Relaxed structures: W2V2S7Se

One point defect at a time was put into W2V2S7Se: V vacancy (site 1 of 2); W vacancy (next to 5 S and 1 Se). The perfect cell has 24 atoms. Its lattice was held, and the atoms relaxed.

W2V2S7Se (Cm), spin-polarized, relaxed in r2SCAN+D3(BJ):
{"group": "Cm", "cell": {"a": 25.201, "b": 3.187, "c": 5.516, "beta": 102.63}, "sites": [["S", "2a", 0.0641, 0, 0.3974], ["S", "2a", 0.0642, 0.5, 0.8973], ["S", "2a", 0.1839, 0.5, 0.0175], ["S", "2a", 0.184, 0, 0.5165], ["S", "2a", 0.3141, 0.5, 0.481], ["S", "2a", 0.4395, 0, 0.1059], ["S", "2a", 0.4406, 0.5, 0.6078], ["Se", "2a", 0.3074, 0, 0.9742], ["V", "2a", 0.1239, 0.5, 0.2905], ["V", "2a", 0.124, 0, 0.7904], ["W", "2a", 0.3772, 0.5, 0.2132], ["W", "2a", 0.3772, 0, 0.7082]]}

W2V2S7Se (started in Cm), spin-polarized, relaxed in rVV10 (doubtful: it relaxed to a cell whose proportions differ from the given one's by over 8%):
24
Lattice="-1.1625 -3.2329 5.4732 -1.1629 3.2353 5.4745 -11.4891 -1.6175 -5.303" pbc="T T T"
S -10.463 -1.617 -3.181
W -9.299 -1.617 -1.039
S -11.015 -3.234 -0.433
S -11.015 0 -0.432
S -4.64 -1.617 -0.035
Se -7.782 0 0.253
V -3.38 0 1.19
W -9.887 -3.233 1.726
W -9.887 0.001 1.727
S -11.626 -1.616 2.293
S -5.226 -3.233 2.706
S -5.226 0.001 2.707
S -8.537 -1.616 2.951
S -8.538 1.618 2.952
S -2.313 0.001 3.323
V -3.959 -1.616 3.925
V -3.959 1.618 3.926
W -10.462 -1.616 4.435
S -5.803 -1.615 5.439
Se -8.945 0.001 5.727
S -2.896 -1.615 6.059
S -2.896 1.619 6.06
V -4.543 0.002 6.664
S -3.476 0.002 8.796

A neutral V vacancy (site 1 of 2) in W2V2S7Se (Cm), 24-atom cell, spin-polarized, relaxed in r2SCAN+D3(BJ) (doubtful: the cell, or its vacuum, may be too small for this result):
23
Lattice="-1.1458 -3.1868 5.396 -1.1458 3.1865 5.3958 -11.4539 -1.5932 -5.2551" pbc="T T T"
S -10.412 -1.608 -3.141
W -9.262 -1.619 -1.033
S -10.963 -3.211 -0.441
S -10.956 -0.022 -0.446
Se -7.781 -0.027 0.238
V -3.319 -0.053 1.108
W -9.846 -3.207 1.688
W -9.851 -0.016 1.685
S -11.566 -1.613 2.247
S -5.095 0.151 2.643
S -8.527 -1.605 2.889
S -8.516 1.571 2.898
S -5.502 -3.048 3.202
S -2.241 0.054 3.239
V -3.866 -1.53 3.824
V -3.813 1.655 3.99
W -10.411 -1.615 4.36
S -5.858 -1.972 4.934
Se -8.919 -0.026 5.634
S -5.556 1.408 5.59
S -3.028 -1.544 5.887
S -2.624 1.858 5.851
S -3.671 0.084 8.43

A neutral V vacancy (site 1 of 2) in W2V2S7Se (Cm), 24-atom cell, spin-polarized, relaxed in rVV10 (doubtful: it relaxed to a cell whose proportions differ from the given one's by over 8%):
23
Lattice="-1.1625 -3.2329 5.4732 -1.1629 3.2353 5.4745 -11.4891 -1.6175 -5.303" pbc="T T T"
S -10.467 -1.627 -3.162
W -9.3 -1.637 -1.023
S -11.024 -3.251 -0.421
S -11.017 -0.018 -0.426
Se -7.79 -0.022 0.271
V -3.27 -0.07 1.117
W -9.893 -3.249 1.738
W -9.9 -0.009 1.735
S -11.639 -1.631 2.304
S -5.112 0.141 2.659
S -8.558 -1.621 2.955
S -8.543 1.6 2.965
S -5.544 -3.098 3.225
S -2.241 0.047 3.301
V -3.898 -1.56 3.889
V -3.859 1.668 4.055
W -10.467 -1.632 4.449
S -5.903 -2.023 5.002
S -5.615 1.426 5.619
Se -8.941 -0.019 5.743
S -3.101 -1.503 5.997
S -2.624 1.87 5.956
S -3.686 0.069 8.599

A neutral W vacancy (next to 5 S and 1 Se) in W2V2S7Se (Cm), 24-atom cell, spin-polarized, relaxed in r2SCAN+D3(BJ):
23
Lattice="-1.1458 -3.1868 5.396 -1.1458 3.1865 5.3958 -11.4539 -1.5932 -5.2551" pbc="T T T"
S -10.53 -1.732 -3.044
W -9.309 -1.69 -1.111
S -10.921 0.001 -0.439
S -10.725 -3.186 -0.064
S -4.604 -1.584 -0.016
Se -7.841 0 0.138
V -3.351 -0.001 1.194
W -9.828 0.001 1.725
S -11.676 -1.451 2.353
S -5.194 -3.187 2.674
S -8.603 -1.646 2.722
S -5.195 -0.002 2.677
S -8.601 1.644 2.725
S -2.305 -0.003 3.301
V -3.941 -1.595 3.883
V -3.944 1.593 3.879
W -10.452 -1.495 4.285
Se -8.623 0.001 5.252
S -5.749 -1.604 5.382
S -2.873 -1.593 5.99
S -2.878 1.591 5.98
V -4.508 -0.001 6.583
S -3.453 0.001 8.691

A neutral W vacancy (next to 5 S and 1 Se) in W2V2S7Se (Cm), 24-atom cell, spin-polarized, relaxed in rVV10 (doubtful: it relaxed to a cell whose proportions differ from the given one's by over 8%):
23
Lattice="-1.1625 -3.2329 5.4732 -1.1629 3.2353 5.4745 -11.4891 -1.6175 -5.303" pbc="T T T"
S -10.583 -1.751 -3.065
W -9.35 -1.711 -1.1
S -10.985 0.001 -0.412
S -10.787 -3.233 -0.044
S -4.63 -1.609 -0.014
Se -7.847 0 0.171
V -3.368 0 1.211
W -9.872 0.002 1.78
S -11.75 -1.475 2.411
S -5.23 -3.233 2.713
S -5.232 -0.002 2.716
S -8.63 -1.674 2.791
S -8.627 1.673 2.795
S -2.312 -0.001 3.345
V -3.964 -1.618 3.937
V -3.971 1.618 3.933
W -10.512 -1.52 4.373
Se -8.649 0.002 5.375
S -5.79 -1.625 5.461
S -2.888 -1.615 6.074
S -2.895 1.616 6.064
V -4.539 0.001 6.679
S -3.478 0.002 8.815
